Relaxed structures: Sr3STe2

In Sr3STe2, every Sr atom was replaced by Ca or Ba. Each began in the structure of Sr3STe2, and the atoms and the lattice relaxed within its symmetry.

Sr3STe2 (I4/mmm), relaxed in r2SCAN (VASP):
{"group": "I4/mmm", "cell": {"a": 4.619, "c": 19.423}, "sites": [["S", "2b", 0, 0, 0.5], ["Sr", "2a", 0, 0, 0], ["Sr", "4e", 0, 0, 0.3435], ["Te", "4e", 0, 0, 0.1676]]}

Sr3STe2 (I4/mmm), relaxed in PBEsol+D3(BJ) (GPAW):
{"group": "I4/mmm", "cell": {"a": 4.486, "c": 18.883}, "sites": [["S", "2b", 0, 0, 0.5], ["Sr", "2a", 0, 0, 0], ["Sr", "4e", 0, 0, 0.3435], ["Te", "4e", 0, 0, 0.1689]]}

Sr3STe2 (I4/mmm), relaxed in HSE06 (VASP):
{"group": "I4/mmm", "cell": {"a": 4.611, "c": 19.382}, "sites": [["S", "2b", 0, 0, 0.5], ["Sr", "2a", 0, 0, 0], ["Sr", "4e", 0, 0, 0.3437], ["Te", "4e", 0, 0, 0.1677]]}

Ca3STe2 (I4/mmm), relaxed in r2SCAN (VASP):
{"group": "I4/mmm", "cell": {"a": 4.388, "c": 18.446}, "sites": [["Ca", "2a", 0, 0, 0], ["Ca", "4e", 0, 0, 0.3454], ["S", "2b", 0, 0, 0.5], ["Te", "4e", 0, 0, 0.1676]]}

Ca3STe2 (I4/mmm), relaxed in PBEsol+D3(BJ) (GPAW):
{"group": "I4/mmm", "cell": {"a": 4.26, "c": 17.931}, "sites": [["Ca", "2a", 0, 0, 0], ["Ca", "4e", 0, 0, 0.3455], ["S", "2b", 0, 0, 0.5], ["Te", "4e", 0, 0, 0.1691]]}

Ca3STe2 (I4/mmm), relaxed in HSE06 (VASP):
{"group": "I4/mmm", "cell": {"a": 4.384, "c": 18.428}, "sites": [["Ca", "2a", 0, 0, 0], ["Ca", "4e", 0, 0, 0.3458], ["S", "2b", 0, 0, 0.5], ["Te", "4e", 0, 0, 0.1678]]}

Ba3STe2 (I4/mmm), relaxed in r2SCAN (VASP):
{"group": "I4/mmm", "cell": {"a": 4.872, "c": 20.484}, "sites": [["Ba", "2a", 0, 0, 0], ["Ba", "4e", 0, 0, 0.3421], ["S", "2b", 0, 0, 0.5], ["Te", "4e", 0, 0, 0.1677]]}

Ba3STe2 (I4/mmm), relaxed in PBEsol+D3(BJ) (GPAW):
{"group": "I4/mmm", "cell": {"a": 4.734, "c": 19.938}, "sites": [["Ba", "2a", 0, 0, 0], ["Ba", "4e", 0, 0, 0.342], ["S", "2b", 0, 0, 0.5], ["Te", "4e", 0, 0, 0.1689]]}

Ba3STe2 (I4/mmm), relaxed in HSE06 (VASP):
{"group": "I4/mmm", "cell": {"a": 4.859, "c": 20.419}, "sites": [["Ba", "2a", 0, 0, 0], ["Ba", "4e", 0, 0, 0.3423], ["S", "2b", 0, 0, 0.5], ["Te", "4e", 0, 0, 0.1677]]}

Ca3STe2 (I4/mmm), held on the lattice of Sr3STe2, relaxed in r2SCAN (VASP):
{"group": "I4/mmm", "cell": {"a": 4.619, "c": 19.423}, "sites": [["Ca", "2a", 0, 0, 0], ["Ca", "4e", 0, 0, 0.3501], ["S", "2b", 0, 0, 0.5], ["Te", "4e", 0, 0, 0.1633]]}

Ca3STe2 (I4/mmm), held on the lattice of Sr3STe2, relaxed in HSE06 (VASP):
{"group": "I4/mmm", "cell": {"a": 4.611, "c": 19.383}, "sites": [["Ca", "2a", 0, 0, 0], ["Ca", "4e", 0, 0, 0.3507], ["S", "2b", 0, 0, 0.5], ["Te", "4e", 0, 0, 0.1632]]}
